Relaxed structures: Zr4RuRh

One point defect at a time was put into Zr4RuRh: Rh vacancy; Zr-on-Rh antisite. The perfect cell has 24 atoms. Its lattice was held, and the atoms relaxed.

A neutral Rh vacancy in Zr4RuRh (P4/mmm), 24-atom cell, relaxed in r2SCAN:
{"group": "I4/mmm", "cell": {"a": 6.592, "c": 21.136}, "sites": [["Rh", "2a", 0, 0, 0], ["Rh", "4c", 0, 0.5, 0], ["Ru", "8f", 0.25, 0.25, 0.25], ["Zr", "4e", 0, 0, 0.1717], ["Zr", "4e", 0, 0, 0.3231], ["Zr", "8g", 0, 0.5, 0.1734], ["Zr", "16m", 0.2486, 0.2486, 0.4238]]}

A neutral Rh vacancy in Zr4RuRh (P4/mmm), 24-atom cell, relaxed in PBEsol:
{"group": "I4/mmm", "cell": {"a": 6.543, "c": 20.797}, "sites": [["Rh", "2a", 0, 0, 0], ["Rh", "4c", 0, 0.5, 0], ["Ru", "8f", 0.25, 0.25, 0.25], ["Zr", "4e", 0, 0, 0.1711], ["Zr", "4e", 0, 0, 0.3233], ["Zr", "8g", 0, 0.5, 0.173], ["Zr", "16m", 0.248, 0.248, 0.4237]]}

A neutral Zr-on-Rh antisite in Zr4RuRh (P4/mmm), 24-atom cell, relaxed in r2SCAN:
{"group": "I4/mmm", "cell": {"a": 6.592, "c": 21.136}, "sites": [["Rh", "2a", 0, 0, 0], ["Rh", "4c", 0, 0.5, 0], ["Ru", "8f", 0.25, 0.25, 0.25], ["Zr", "2b", 0, 0, 0.5], ["Zr", "4e", 0, 0, 0.1754], ["Zr", "4e", 0, 0, 0.3287], ["Zr", "8g", 0, 0.5, 0.1746], ["Zr", "16m", 0.2433, 0.2433, 0.0779]]}

A neutral Zr-on-Rh antisite in Zr4RuRh (P4/mmm), 24-atom cell, relaxed in PBEsol:
{"group": "I4/mmm", "cell": {"a": 6.543, "c": 20.797}, "sites": [["Rh", "2a", 0, 0, 0], ["Rh", "4c", 0, 0.5, 0], ["Ru", "8f", 0.25, 0.25, 0.25], ["Zr", "2b", 0, 0, 0.5], ["Zr", "4e", 0, 0, 0.1744], ["Zr", "4e", 0, 0, 0.3281], ["Zr", "8g", 0, 0.5, 0.1741], ["Zr", "16m", 0.2443, 0.2443, 0.0782]]}
